Relaxed structures: CoNiGeSi

In CoNiGeSi, every Ni atom was replaced by Ru, Pd, Ir or Pt. Each began in the structure of CoNiGeSi, and the atoms and the lattice relaxed within its symmetry.

CoNiGeSi (Pmm2), relaxed in PBE (VASP) (doubtful):
{"group": "Pmm2", "cell": {"a": 3.14, "b": 3.248, "c": 4.823}, "sites": [["Co", "1a", 0, 0, 0.6654], ["Ge", "1a", 0, 0, 0.1602], ["Ni", "1d", 0.5, 0.5, 0.343], ["Si", "1d", 0.5, 0.5, 0.8313]]}

CoPdGeSi (Pmm2), held on the lattice of CoNiGeSi, spin-polarized, relaxed in PBE (VASP):
{"group": "Pmm2", "cell": {"a": 3.114, "b": 3.274, "c": 4.823}, "sites": [["Co", "1a", 0, 0, 0.6714], ["Ge", "1a", 0, 0, 0.144], ["Pd", "1d", 0.5, 0.5, 0.3502], ["Si", "1d", 0.5, 0.5, 0.8344]]}
